Relaxed structures: CsMgTlTe2

In CsMgTlTe2, a fraction x of the Tl atoms was replaced by K. Every composition used one cell of 10 atoms with 2 of these sites, and the atoms and the lattice relaxed.

CsMgTlTe2 (C2/m), relaxed in r2SCAN (VASP):
{"group": "C2/m", "cell": {"a": 19.416, "b": 4.718, "c": 10.345, "beta": 119.64}, "sites": [["Cs", "4i", 0.2249, 0, 0.2166], ["Mg", "4i", 0.0654, 0, 0.4356], ["Te", "4i", 0.1034, 0, 0.7375], ["Te", "4i", 0.1207, 0.5, 0.3666], ["Tl", "4i", 0.0561, 0.5, 0.8919]]}

CsMgTlTe2 (C2/m), relaxed in HSE06 (VASP):
{"group": "C2/m", "cell": {"a": 19.55, "b": 4.729, "c": 10.467, "beta": 119.26}, "sites": [["Cs", "4i", 0.2292, 0, 0.2322], ["Mg", "4i", 0.0631, 0, 0.4323], ["Te", "4i", 0.1035, 0, 0.7313], ["Te", "4i", 0.1165, 0.5, 0.3604], ["Tl", "4i", 0.0599, 0.5, 0.8885]]}

CsMgTlTe2 (C2/m), relaxed in AM05 (SIESTA):
{"group": "C2/m", "cell": {"a": 19.146, "b": 4.739, "c": 10.168, "beta": 119.1}, "sites": [["Cs", "4i", 0.228, 0, 0.2181], ["Mg", "4i", 0.0668, 0, 0.435], ["Te", "4i", 0.1042, 0, 0.7423], ["Te", "4i", 0.1248, 0.5, 0.3661], ["Tl", "4i", 0.054, 0.5, 0.8922]]}

Cs2Mg2KTlTe4 (Cm), relaxed in PBEsol (VASP):
{"group": "Cm", "cell": {"a": 19.651, "b": 4.743, "c": 9.774, "beta": 117.2}, "sites": [["Cs", "2a", 0.2465, 0, 0.2496], ["Cs", "2a", 0.2605, 0.5, 0.7511], ["K", "2a", 0.0623, 0.5, 0.9247], ["Mg", "2a", 0.0619, 0, 0.419], ["Mg", "2a", 0.4427, 0.5, 0.5891], ["Te", "2a", 0.1054, 0, 0.7334], ["Te", "2a", 0.1097, 0.5, 0.3198], ["Te", "2a", 0.3826, 0, 0.6537], ["Te", "2a", 0.3988, 0.5, 0.2683], ["Tl", "2a", 0.4295, 0, 0.0913]]}

Cs2Mg2KTlTe4 (Cm), relaxed in AM05 (SIESTA):
{"group": "Cm", "cell": {"a": 19.813, "b": 4.804, "c": 9.744, "beta": 116.14}, "sites": [["Cs", "2a", 0.2506, 0, 0.2615], ["Cs", "2a", 0.2547, 0.5, 0.7392], ["K", "2a", 0.063, 0.5, 0.9214], ["Mg", "2a", 0.0605, 0, 0.4152], ["Mg", "2a", 0.4434, 0.5, 0.5918], ["Te", "2a", 0.1046, 0, 0.7317], ["Te", "2a", 0.1094, 0.5, 0.3151], ["Te", "2a", 0.3844, 0, 0.6625], ["Te", "2a", 0.3989, 0.5, 0.2699], ["Tl", "2a", 0.4304, 0, 0.0916]]}

CsMgKTe2 (C2/m), relaxed in PBEsol (VASP):
{"group": "C2/m", "cell": {"a": 19.875, "b": 4.799, "c": 9.735, "beta": 114.1}, "sites": [["Cs", "4i", 0.242, 0.5, 0.7027], ["K", "4i", 0.0762, 0.5, 0.9233], ["Mg", "4i", 0.0543, 0, 0.3984], ["Te", "4i", 0.1013, 0, 0.7126], ["Te", "4i", 0.1067, 0.5, 0.3031]]}

CsMgKTe2 (C2/m), relaxed in HSE06 (VASP):
{"group": "C2/m", "cell": {"a": 20.142, "b": 4.848, "c": 9.821, "beta": 113.38}, "sites": [["Cs", "4i", 0.2405, 0.5, 0.7], ["K", "4i", 0.0752, 0.5, 0.9214], ["Mg", "4i", 0.0541, 0, 0.398], ["Te", "4i", 0.0989, 0, 0.7083], ["Te", "4i", 0.1056, 0.5, 0.3021]]}
